Computed properties of HfNb7C6Si2 (P3m1)

The starting structure is that of Nb4C3Si (P6_3/mmc), with 1/8 of the Nb replaced by Hf in one ordered arrangement.

We optimised the atoms and lattice with plane-wave r2SCAN in our DFT code, keeping the symmetry. For comparison we relaxed it with PBEsol (our DFT code), the machine-learned potential SevenNet-l3i5 and the hybrid HISS (our DFT code).

Computing times, on virtual CPUs of a shared AMD EPYC server
Method | k-points | One run
r2SCAN (our DFT code) | 13×13×2 | 2.1 min on 1 CPU
r2SCAN (VASP) | 13×13×2 | not given
PBEsol (our DFT code) | 13×13×2 | 57 s on 1 CPU
MGGAC (VASP) | 13×13×2 | not given
r2SCAN+SOC (our DFT code) | 13×13×2 | 1.7 min on 4 CPUs
HISS (our DFT code) | 12×12×2 | 91 s on 12 CPUs
HSE06 (our DFT code) | 12×12×2 | 78 s on 12 CPUs
SevenNet-l3i5 | n/a | under 1 s on 1 CPU
One run is the wall time to compute the 16-atom cell from scratch, at fixed geometry with those k-points, plus any analysis of its bands, orbitals and charges, which differs between methods.

The formation energy's elemental references include diamond-cubic C. HISS tends to make a metal's bands too wide and its moments too large, so a GGA is often nearer to measurement. HISS is a doubly range-separated hybrid on PBE, with exact exchange only at middle range. The density of states is a broadened average over interpolated bands, and can be 20% or more from the value at the Fermi level itself.

The crystal is trigonal, P3m1 (No. 156), with a = 3.191 Å, c = 23.120 Å. Its sites are C 1a (0, 0, 0.0037), 1a (0, 0, 0.4976), 1b (1/3, 2/3, 0.8913), 1c (2/3, 1/3, 0.1156), 1c (2/3, 1/3, 0.3855), 1b (1/3, 2/3, 0.6098); Si 1c (2/3, 1/3, 0.7461), 1b (1/3, 2/3, 0.2507); Nb 1c (2/3, 1/3, 0.9464), 1b (1/3, 2/3, 0.0601), 1b (1/3, 2/3, 0.4405), 1c (2/3, 1/3, 0.5548), 1a (0, 0, 0.1669), 1a (0, 0, 0.3345), 1a (0, 0, 0.6603); Hf 1a (0, 0, 0.8363).

At 0 K, PBEsol finds no imaginary vibration at the zone centre.

Property | r2SCAN | PBEsol | SevenNet-l3i5 | HISS
Formation energy (eV/atom) | −0.696 | −0.675 | −0.604 | n/a
Bulk modulus (GPa) | n/a | 249 | 206 | n/a
Density of states within 0.4 eV of E_F (states/eV per atom) | 0.39 | 0.40 | n/a | 0.31
Shear modulus (GPa) | n/a | 146 | 107 | n/a